Relaxed structures: C52H32N6

Hydrostatic pressure was applied to C52H32N6. The atoms and the lattice relaxed at each pressure.

C52H32N6 (P-1), at 1 GPa, relaxed in vdW-DF3-opt1 (Quantum ESPRESSO):
{"group": "P-1", "cell": {"a": 7.835, "b": 8.392, "c": 14.416, "alpha": 86.63, "beta": 80.79, "gamma": 63.16}, "sites": [["C", "2i", 0.001, 0.9965, 0.8236], ["C", "2i", 0.0296, 0.1171, 0.1105], ["C", "2i", 0.0304, 0.1635, 0.5739], ["C", "2i", 0.0555, 0.4266, 0.2424], ["C", "2i", 0.0585, 0.3607, 0.3337], ["C", "2i", 0.0674, 0.0048, 0.5283], ["C", "2i", 0.105, 0.816, 0.1631], ["C", "2i", 0.1618, 0.1742, 0.6239], ["C", "2i", 0.1739, 0.0466, 0.0311], ["C", "2i", 0.2135, 0.3425, 0.173], ["C", "2i", 0.2206, 0.21, 0.3548], ["C", "2i", 0.2409, 0.7433, 0.0846], ["C", "2i", 0.245, 0.8569, 0.5376], ["C", "2i", 0.2813, 0.8574, 0.0182], ["C", "2i", 0.3379, 0.0242, 0.6335], ["C", "2i", 0.3468, 0.0887, 0.8948], ["C", "2i", 0.3583, 0.3794, 0.8689], ["C", "2i", 0.3773, 0.1889, 0.1927], ["C", "2i", 0.3781, 0.1247, 0.2848], ["C", "2i", 0.3791, 0.8656, 0.5867], ["C", "2i", 0.381, 0.2192, 0.8314], ["C", "2i", 0.3871, 0.5063, 0.8113], ["C", "2i", 0.4294, 0.1921, 0.7335], ["C", "2i", 0.4324, 0.4785, 0.7141], ["C", "2i", 0.4517, 0.3225, 0.6753], ["C", "2i", 0.4582, 0.8979, 0.8828], ["H", "2i", 0.0523, 0.7375, 0.8818], ["H", "2i", 0.0672, 0.5749, 0.6114], ["H", "2i", 0.0732, 0.4581, 0.7764], ["H", "2i", 0.0787, 0.7276, 0.2163], ["H", "2i", 0.1059, 0.7151, 0.4288], ["H", "2i", 0.108, 0.942, 0.76], ["H", "2i", 0.1251, 0.2997, 0.6592], ["H", "2i", 0.2087, 0.3909, 0.1006], ["H", "2i", 0.227, 0.1554, 0.4257], ["H", "2i", 0.2812, 0.7284, 0.505], ["H", "2i", 0.3213, 0.4004, 0.9454], ["H", "2i", 0.324, 0.5983, 0.073], ["H", "2i", 0.3788, 0.6256, 0.8431], ["H", "2i", 0.452, 0.5801, 0.6688], ["H", "2i", 0.4822, 0.2522, 0.4102], ["H", "2i", 0.4853, 0.2969, 0.5992], ["N", "2i", 0.2107, 0.1589, 0.969], ["N", "2i", 0.4254, 0.7871, 0.9446], ["N", "2i", 0.4575, 0.0302, 0.6931]]}

C52H32N6 (P-1), at 1 GPa, relaxed in r2SCAN+D3(BJ) (VASP):
{"group": "P-1", "cell": {"a": 7.926, "b": 8.412, "c": 14.39, "alpha": 86.6, "beta": 80.9, "gamma": 62.91}, "sites": [["C", "2i", 0.0049, 0.0039, 0.1755], ["C", "2i", 0.0293, 0.1629, 0.574], ["C", "2i", 0.0343, 0.1171, 0.1098], ["C", "2i", 0.0638, 0.4244, 0.2435], ["C", "2i", 0.0668, 0.005, 0.5282], ["C", "2i", 0.0675, 0.3581, 0.3345], ["C", "2i", 0.1101, 0.817, 0.1623], ["C", "2i", 0.1589, 0.1733, 0.6241], ["C", "2i", 0.1761, 0.0467, 0.0304], ["C", "2i", 0.2197, 0.3417, 0.1742], ["C", "2i", 0.2285, 0.2083, 0.3554], ["C", "2i", 0.2428, 0.8577, 0.5372], ["C", "2i", 0.244, 0.7445, 0.0842], ["C", "2i", 0.2826, 0.8581, 0.0177], ["C", "2i", 0.3336, 0.0239, 0.6334], ["C", "2i", 0.3447, 0.0883, 0.8939], ["C", "2i", 0.354, 0.3787, 0.8673], ["C", "2i", 0.3748, 0.866, 0.5865], ["C", "2i", 0.3769, 0.2188, 0.8303], ["C", "2i", 0.3816, 0.5047, 0.8094], ["C", "2i", 0.3825, 0.189, 0.1938], ["C", "2i", 0.3842, 0.1246, 0.2856], ["C", "2i", 0.424, 0.1916, 0.7326], ["C", "2i", 0.426, 0.4765, 0.7125], ["C", "2i", 0.4456, 0.3209, 0.6741], ["C", "2i", 0.4552, 0.8977, 0.8819], ["H", "2i", 0.0459, 0.7394, 0.8827], ["H", "2i", 0.0555, 0.579, 0.6113], ["H", "2i", 0.0628, 0.4622, 0.775], ["H", "2i", 0.0847, 0.73, 0.215], ["H", "2i", 0.0998, 0.9422, 0.7618], ["H", "2i", 0.1044, 0.7174, 0.4286], ["H", "2i", 0.1222, 0.297, 0.659], ["H", "2i", 0.2146, 0.3898, 0.1028], ["H", "2i", 0.2357, 0.1542, 0.4255], ["H", "2i", 0.2795, 0.7311, 0.5046], ["H", "2i", 0.3183, 0.3997, 0.9428], ["H", "2i", 0.3261, 0.6014, 0.073], ["H", "2i", 0.3722, 0.6231, 0.8405], ["H", "2i", 0.4449, 0.5764, 0.6675], ["H", "2i", 0.4781, 0.2956, 0.5989], ["H", "2i", 0.4896, 0.2505, 0.4102], ["N", "2i", 0.2116, 0.158, 0.9681], ["N", "2i", 0.4238, 0.788, 0.944], ["N", "2i", 0.4524, 0.0299, 0.6924]]}
